InGaAlN3 (I212121)

InGaAlN3 was derived from InGaAlN3 (Pmm2; itself made from GaN by substitution) by rearranging the Al and In atoms into a pattern of space group C2.

Method
Structure relaxed by r2SCAN in the program VASP. Also run on that structure: G0W0@r2SCAN (VASP). Relaxed separately: PBEsol (VASP).

Computing times, on virtual CPUs of a shared AMD EPYC server
Method | k-points | One run
r2SCAN (VASP) | 4×4×4 | 3.5 min on 12 CPUs
PBEsol (VASP) | 4×4×4 | 2.8 min on 6 CPUs
mBEEF (VASP) | 4×4×4 | 5.1 min on 8 CPUs
HSE06 (VASP) | 3×3×3 | 25 min on 16 CPUs
G0W0@r2SCAN (VASP) | 3×3×3 | 76 min on 16 CPUs
One run is the wall time to compute the 24-atom cell from scratch, at fixed geometry with those k-points, plus any analysis of its bands, orbitals and charges, which differs between methods.

The G0W0@r2SCAN gap is rough, as its basis and k-mesh aren't fully converged.

Properties
Property | r2SCAN | G0W0@r2SCAN | PBEsol
Band gap (eV) | 1.78 | 2.44 | 1.34
Formation energy (eV/atom) | −0.775 | n/a | −0.675
Volume per atom (Å³) | 12.32 | n/a | 12.28
Harmonic-mean electron mass (m_e) | 0.186 | n/a | 0.162
Harmonic-mean hole mass (m_e) | 0.45 | n/a | 0.39

In r2SCAN the gap is direct in this ordered cell; the valence edge is mainly N p.

Stability
At 0 K, the machine-learned potential MACE-MPA-0 finds no imaginary vibration at the zone centre.

Structure
{"space_group": "I212121 (No. 24)", "abc_angstrom": [4.619, 4.645, 27.552], "angles": [90, 90, 90], "sites": [["N", "4a", 0.2418, 0, 0.25], ["N", "8d", 0.7229, 0.0188, 0.1707], ["N", "8d", 0.2464, 0.0443, 0.0856], ["N", "4b", 0.25, 0.4599, 0], ["Al", "4c", 0, 0.25, 0.0424], ["In", "4c", 0, 0.25, 0.5433], ["Al", "4c", 0, 0.25, 0.8723], ["In", "4c", 0, 0.25, 0.3713], ["Ga", "4c", 0, 0.25, 0.7112], ["Ga", "4c", 0, 0.25, 0.2095]]}